Relaxed structures: GeSi2N4

In GeSi2N4, one N atom in 16 was replaced by C, O or Se. All runs used one cell of 28 atoms, in which the atoms and the lattice relaxed.

O substituting for N in GeSi2N4 (I-42d), 1 in 16, spin-polarized, relaxed in PBE (VASP):
28
Lattice="-6.6629 0.0224 -0.0597 0.0224 -6.5499 0.0187 0.0605 -0.0189 6.7526" pbc="T T T"
N -5.113 -3.513 0.578
N -1.483 -3.015 0.612
Si -4.068 -4.898 0.844
Si -2.528 -1.637 0.865
N -5.111 -6.303 1.015
N -1.488 -0.24 1.083
Ge 0.02 -3.281 1.661
N -3.087 -4.808 2.324
N -3.549 -1.728 2.314
Si -5.022 -0.766 2.412
Si -1.63 -5.796 2.544
N -6.372 -1.805 2.704
N -0.268 -4.723 2.758
Ge -3.279 -3.268 3.39
O -5.136 -6.268 3.743
N -1.654 -0.231 3.979
Si -5.94 -4.85 4.124
Si -0.681 -1.651 4.214
N -4.797 -3.553 4.441
N -1.746 -3.032 4.47
Ge -3.203 -0.039 5.092
N -6.298 -1.493 5.586
N -0.175 -5.039 5.674
Si -1.591 -4.021 5.925
Si -4.9 -2.537 5.89
N -2.957 -5.043 6.213
N -3.465 -1.586 6.195
Ge -6.568 -6.536 6.688
